Relaxed structures: TaW6Al

In TaW6Al, one Al atom in 4 was replaced by Si, Zn or Ge. All runs used one cell of 32 atoms, in which the atoms and the lattice relaxed.

TaW6Al (P4/mmm), relaxed in r2SCAN+D3(BJ)-ATM:
{"group": "P4/mmm", "cell": {"a": 4.478, "c": 6.343}, "sites": [["Al", "1d", 0.5, 0.5, 0.5], ["Ta", "1a", 0, 0, 0], ["W", "1b", 0, 0, 0.5], ["W", "1c", 0.5, 0.5, 0], ["W", "4i", 0, 0.5, 0.2482]]}

Si substituting for Al in TaW6Al (P4/mmm), 1 in 4, relaxed in r2SCAN:
{"group": "I4/mmm", "cell": {"a": 8.96, "c": 12.697}, "sites": [["Al", "2a", 0, 0, 0], ["Al", "4c", 0, 0.5, 0], ["Si", "2b", 0, 0, 0.5], ["Ta", "8f", 0.25, 0.25, 0.25], ["W", "4d", 0, 0.5, 0.25], ["W", "4e", 0, 0, 0.2486], ["W", "8h", 0.2495, 0.2495, 0], ["W", "16n", 0, 0.2478, 0.3752], ["W", "16n", 0, 0.2504, 0.1257]]}

Si substituting for Al in TaW6Al (P4/mmm), 1 in 4, relaxed in PBEsol:
{"group": "I4/mmm", "cell": {"a": 8.913, "c": 12.653}, "sites": [["Al", "2a", 0, 0, 0], ["Al", "4c", 0, 0.5, 0], ["Si", "2b", 0, 0, 0.5], ["Ta", "8f", 0.25, 0.25, 0.25], ["W", "4d", 0, 0.5, 0.25], ["W", "4e", 0, 0, 0.2485], ["W", "8h", 0.2493, 0.2493, 0], ["W", "16n", 0, 0.2478, 0.3751], ["W", "16n", 0, 0.2505, 0.1258]]}

Si substituting for Al in TaW6Al (P4/mmm), 1 in 4, relaxed in r2SCAN+D3(BJ)-ATM:
{"group": "I4/mmm", "cell": {"a": 8.94, "c": 12.671}, "sites": [["Al", "2a", 0, 0, 0], ["Al", "4c", 0, 0.5, 0], ["Si", "2b", 0, 0, 0.5], ["Ta", "8f", 0.25, 0.25, 0.25], ["W", "4d", 0, 0.5, 0.25], ["W", "4e", 0, 0, 0.2486], ["W", "8h", 0.2495, 0.2495, 0], ["W", "16n", 0, 0.2478, 0.3752], ["W", "16n", 0, 0.2504, 0.1256]]}

Zn substituting for Al in TaW6Al (P4/mmm), 1 in 4, relaxed in r2SCAN:
{"group": "I4/mmm", "cell": {"a": 8.972, "c": 12.711}, "sites": [["Al", "2a", 0, 0, 0], ["Al", "4c", 0, 0.5, 0], ["Ta", "8f", 0.25, 0.25, 0.25], ["W", "4d", 0, 0.5, 0.25], ["W", "4e", 0, 0, 0.2508], ["W", "8h", 0.2486, 0.2486, 0], ["W", "16n", 0, 0.2483, 0.3751], ["W", "16n", 0, 0.251, 0.1269], ["Zn", "2b", 0, 0, 0.5]]}

Zn substituting for Al in TaW6Al (P4/mmm), 1 in 4, relaxed in PBEsol:
{"group": "I4/mmm", "cell": {"a": 8.928, "c": 12.652}, "sites": [["Al", "2a", 0, 0, 0], ["Al", "4c", 0, 0.5, 0], ["Ta", "8f", 0.25, 0.25, 0.25], ["W", "4d", 0, 0.5, 0.25], ["W", "4e", 0, 0, 0.2508], ["W", "8h", 0.2485, 0.2485, 0], ["W", "16n", 0, 0.2484, 0.375], ["W", "16n", 0, 0.2508, 0.127], ["Zn", "2b", 0, 0, 0.5]]}

Zn substituting for Al in TaW6Al (P4/mmm), 1 in 4, relaxed in r2SCAN+D3(BJ)-ATM:
{"group": "I4/mmm", "cell": {"a": 8.952, "c": 12.686}, "sites": [["Al", "2a", 0, 0, 0], ["Al", "4c", 0, 0.5, 0], ["Ta", "8f", 0.25, 0.25, 0.25], ["W", "4d", 0, 0.5, 0.25], ["W", "4e", 0, 0, 0.2509], ["W", "8h", 0.2485, 0.2485, 0], ["W", "16n", 0, 0.2482, 0.3752], ["W", "16n", 0, 0.251, 0.1269], ["Zn", "2b", 0, 0, 0.5]]}

Ge substituting for Al in TaW6Al (P4/mmm), 1 in 4, relaxed in r2SCAN:
{"group": "I4/mmm", "cell": {"a": 8.971, "c": 12.715}, "sites": [["Al", "2a", 0, 0, 0], ["Al", "4c", 0, 0.5, 0], ["Ge", "2b", 0, 0, 0.5], ["Ta", "8f", 0.25, 0.25, 0.25], ["W", "4d", 0, 0.5, 0.25], ["W", "4e", 0, 0, 0.2485], ["W", "8h", 0.2487, 0.2487, 0], ["W", "16n", 0, 0.2494, 0.3743], ["W", "16n", 0, 0.2503, 0.1258]]}

Ge substituting for Al in TaW6Al (P4/mmm), 1 in 4, relaxed in PBEsol:
{"group": "I4/mmm", "cell": {"a": 8.923, "c": 12.674}, "sites": [["Al", "2a", 0, 0, 0], ["Al", "4c", 0, 0.5, 0], ["Ge", "2b", 0, 0, 0.5], ["Ta", "8f", 0.25, 0.25, 0.25], ["W", "4d", 0, 0.5, 0.25], ["W", "4e", 0, 0, 0.2483], ["W", "8h", 0.2486, 0.2486, 0], ["W", "16n", 0, 0.2494, 0.3743], ["W", "16n", 0, 0.2504, 0.1258]]}

Ge substituting for Al in TaW6Al (P4/mmm), 1 in 4, relaxed in r2SCAN+D3(BJ)-ATM:
{"group": "I4/mmm", "cell": {"a": 8.952, "c": 12.688}, "sites": [["Al", "2a", 0, 0, 0], ["Al", "4c", 0, 0.5, 0], ["Ge", "2b", 0, 0, 0.5], ["Ta", "8f", 0.25, 0.25, 0.25], ["W", "4d", 0, 0.5, 0.25], ["W", "4e", 0, 0, 0.2485], ["W", "8h", 0.2488, 0.2488, 0], ["W", "16n", 0, 0.2494, 0.3744], ["W", "16n", 0, 0.2503, 0.1257]]}
